Crystal record: ZrHfSi (I4/mmm)

ZrHfSi was built from ZrTiSi (I4/mmm) by replacing Ti by Hf.

The geometry is from r2SCAN (VASP, 450 eV cutoff) under symmetry constraints. Single-point runs followed with the hybrid HSE06 (VASP). Values from PBEsol (VASP) and the machine-learned potential PET-OMat-S follow a separate relaxation.

Computing times, on virtual CPUs of a shared Intel Xeon server
Method | k-points | One run
r2SCAN (VASP) | 11×11×11 | 5.2 min on 1 CPU
PBEsol (VASP) | 11×11×11 | 2.3 min on 1 CPU
SCAN (VASP) | 11×11×11 | 4.8 min on 6 CPUs
TM (VASP) | 11×11×11 | 3 min on 2 CPUs
HSE06 (VASP) | 10×10×10 | 43 min on 16 CPUs
N12-SX (VASP) | 10×10×10 | 48 min on 16 CPUs
PET-OMat-S | n/a | under 1 s on 1 CPU
One run is the wall time to compute the 6-atom cell from scratch, at fixed geometry with those k-points, plus any analysis of its bands, orbitals and charges, which differs between methods. HSE06 (VASP) takes its exact exchange from every second k-point along each axis. N12-SX (VASP) takes its exact exchange from every second k-point along each axis.

HSE06 tends to make a metal's bands too wide and its moments too large, so a GGA is often nearer to measurement. The density of states is a broadened average over interpolated bands, and can be 20% or more from the value at the Fermi level itself.

{"space_group": "I4/mmm (No. 139)", "abc_angstrom": [3.904, 3.904, 15.104], "angles": [90, 90, 90], "sites": [["Si", "4e", 0, 0, 0.364], ["Hf", "4c", 0, 0.5, 0], ["Zr", "4e", 0, 0, 0.1793]]}

Formation energy (eV/atom): r2SCAN gives −0.686, PBEsol gives −0.716, PET-OMat-S gives −0.638
Volume per atom (Å³): r2SCAN gives 19.18, PBEsol gives 18.72, PET-OMat-S gives 19.42
Bulk modulus (GPa): r2SCAN gives 131, PBEsol gives 136, PET-OMat-S gives 119
Density of states at E_F (states/eV per atom): r2SCAN gives 0.64, HSE06 gives 0.53, PBEsol gives 0.59
Shear modulus (GPa): r2SCAN gives 66, PBEsol gives 69, PET-OMat-S gives 55
Debye temperature from elasticity (K): r2SCAN gives 344, PBEsol gives 350, PET-OMat-S gives 314
Highest phonon at Γ (cm⁻¹): PBEsol gives 338, PET-OMat-S gives 315

It has no band gap in r2SCAN, and the states at the Fermi level are mainly Hf d and Zr d. It has none in HSE06 or N12-SX either.

At 0 K, PBEsol finds no imaginary vibration at the zone centre.